Ca2ZnGe (Fm-3m)

Ca2ZnGe was built from Ca2HgSn (Fm-3m) by replacing Hg by Zn, then replacing Sn by Ge.

PBEsol: plane-wave DFT (GPAW), gave the structure
HSE06: hybrid DFT (VASP), relaxed for itself
PET-OMat-S: machine-learned potential, relaxed for itself
mBEEF: meta-GGA DFT (VASP), relaxed for itself

Computing times, on virtual CPUs of a shared AMD EPYC server
Method | k-points | One run
PBEsol (GPAW) | 9×9×9 | 72 s on 2 CPUs
mBEEF (VASP) | 9×9×9 | not given
r2SCAN (GPAW) | 9×9×9 | 3 min on 2 CPUs
r2SCAN0 (VASP) | 3×3×3 | not given
HSE06 (VASP) | 8×8×8 | not given
RPA@r2SCAN (VASP) | n/a | not given
PET-OMat-S | n/a | under 1 s on 1 CPU
One run is the wall time to compute the 4-atom cell from scratch, at fixed geometry with those k-points, plus any analysis of its bands, orbitals and charges, which differs between methods. HSE06 (VASP) takes its exact exchange from every second k-point along each axis. Semilocal runs correct the energies, forces and stresses of r2SCAN0 (VASP) for a coarse k-mesh, and a single run's time leaves them out. The RPA's time for a cell covers about twenty starts of its program, on the primitive cell and several k-meshes, which count as one run.

mBEEF is a meta-GGA that was fitted to molecules, solids and adsorption together.

The crystal is cubic (Fm-3m). Its primitive cell in extended XYZ format, in Å:
4
Lattice="0 3.5893 3.5893 3.5893 0 3.5893 3.5893 3.5893 0" pbc="T T T"
Ca 1.795 1.795 1.795
Ca 5.384 5.384 5.384
Ge 3.589 3.589 3.589
Zn 0 0 0

At 0 K, PBEsol finds no imaginary vibration at the zone centre. The RPA's numerical error is about 5 meV per atom in a crystal with a clear gap and 15 in one without, or at times three times that, so it doesn't resolve smaller differences. In RPA@r2SCAN (VASP), at the PBEsol geometry and so with some strain energy, this crystal's formation energy from the elements is −0.422 eV/atom.

Property | PBEsol | HSE06 | PET-OMat-S | mBEEF
Formation energy (eV/atom) | −0.465 | −0.439 | −0.471 | n/a
Volume per atom (Å³) | 23.12 | 24.52 | 24.43 | 24.65
Bulk modulus (GPa) | 44 | n/a | 37 | n/a
Shear modulus (GPa) | 33 | n/a | 30 | n/a
Debye temperature from elasticity (K) | 335 | n/a | 321 | n/a
Highest TO phonon at Γ (cm⁻¹) | 194 | n/a | 180 | n/a

It has no band gap in PBEsol. It has none in HSE06 either.